Relaxed structures: ZnSiSb2

In ZnSiSb2, one Si atom in 13 was replaced by Al, Ge or Sn. All runs used one cell of 52 atoms, in which the atoms and the lattice relaxed.

Al substituting for Si in ZnSiSb2 (R3m), 1 in 13, relaxed in PBEsol:
{"group": "R3", "cell": {"a": 15.371, "c": 20.828}, "sites": [["Al", "3a", 0, 0, 0.0072], ["Sb", "3a", 0, 0, 0.1318], ["Sb", "3a", 0, 0, 0.6218], ["Sb", "9b", 0.0246, 0.4357, 0.2883], ["Sb", "9b", 0.0267, 0.4359, 0.7956], ["Sb", "9b", 0.0513, 0.8716, 0.4624], ["Sb", "9b", 0.053, 0.8699, 0.9542], ["Sb", "9b", 0.1027, 0.7431, 0.7937], ["Sb", "9b", 0.1039, 0.7448, 0.2883], ["Sb", "9b", 0.1786, 0.0511, 0.7954], ["Sb", "9b", 0.1799, 0.0509, 0.2893], ["Si", "9b", 0.0254, 0.4364, 0.6733], ["Si", "9b", 0.0509, 0.8716, 0.3401], ["Si", "9b", 0.1011, 0.7417, 0.6716], ["Si", "9b", 0.1795, 0.0503, 0.6731], ["Zn", "3a", 0, 0, 0.493], ["Zn", "9b", 0.025, 0.4354, 0.1596], ["Zn", "9b", 0.052, 0.8706, 0.8267], ["Zn", "9b", 0.1026, 0.7442, 0.1595], ["Zn", "9b", 0.1793, 0.052, 0.1611]]}

Ge substituting for Si in ZnSiSb2 (R3m), 1 in 13, relaxed in PBEsol:
{"group": "R3", "cell": {"a": 15.41, "c": 20.738}, "sites": [["Ge", "3a", 0, 0, 0.9929], ["Sb", "3a", 0, 0, 0.3782], ["Sb", "3a", 0, 0, 0.8668], ["Sb", "9b", 0.0256, 0.5888, 0.045], ["Sb", "9b", 0.0259, 0.5904, 0.538], ["Sb", "9b", 0.051, 0.1795, 0.7114], ["Sb", "9b", 0.0511, 0.1794, 0.2041], ["Sb", "9b", 0.1025, 0.3591, 0.5375], ["Sb", "9b", 0.103, 0.3586, 0.0449], ["Sb", "9b", 0.1795, 0.1282, 0.5374], ["Sb", "9b", 0.1836, 0.1308, 0.0458], ["Si", "9b", 0.0251, 0.5906, 0.6607], ["Si", "9b", 0.0505, 0.1793, 0.3269], ["Si", "9b", 0.1021, 0.3584, 0.6602], ["Si", "9b", 0.1793, 0.1283, 0.6602], ["Zn", "3a", 0, 0, 0.5073], ["Zn", "9b", 0.0258, 0.5896, 0.174], ["Zn", "9b", 0.0518, 0.1804, 0.8403], ["Zn", "9b", 0.1025, 0.3589, 0.1739], ["Zn", "9b", 0.18, 0.1286, 0.1746]]}

Sn substituting for Si in ZnSiSb2 (R3m), 1 in 13, relaxed in PBEsol:
{"group": "R3", "cell": {"a": 15.444, "c": 20.785}, "sites": [["Sb", "3a", 0, 0, 0.3781], ["Sb", "3a", 0, 0, 0.8588], ["Sb", "9b", 0.0256, 0.5874, 0.045], ["Sb", "9b", 0.0268, 0.5914, 0.5393], ["Sb", "9b", 0.0505, 0.1793, 0.7102], ["Sb", "9b", 0.0514, 0.1797, 0.2042], ["Sb", "9b", 0.1028, 0.3594, 0.5371], ["Sb", "9b", 0.103, 0.3584, 0.045], ["Sb", "9b", 0.1795, 0.128, 0.537], ["Sb", "9b", 0.1922, 0.1362, 0.0484], ["Si", "9b", 0.0236, 0.5909, 0.6617], ["Si", "9b", 0.0499, 0.1791, 0.3269], ["Si", "9b", 0.1007, 0.357, 0.6596], ["Si", "9b", 0.1792, 0.1286, 0.6596], ["Sn", "3a", 0, 0, 0.992], ["Zn", "3a", 0, 0, 0.5072], ["Zn", "9b", 0.0261, 0.5896, 0.1739], ["Zn", "9b", 0.0528, 0.1822, 0.8389], ["Zn", "9b", 0.1023, 0.359, 0.174], ["Zn", "9b", 0.181, 0.1291, 0.1771]]}
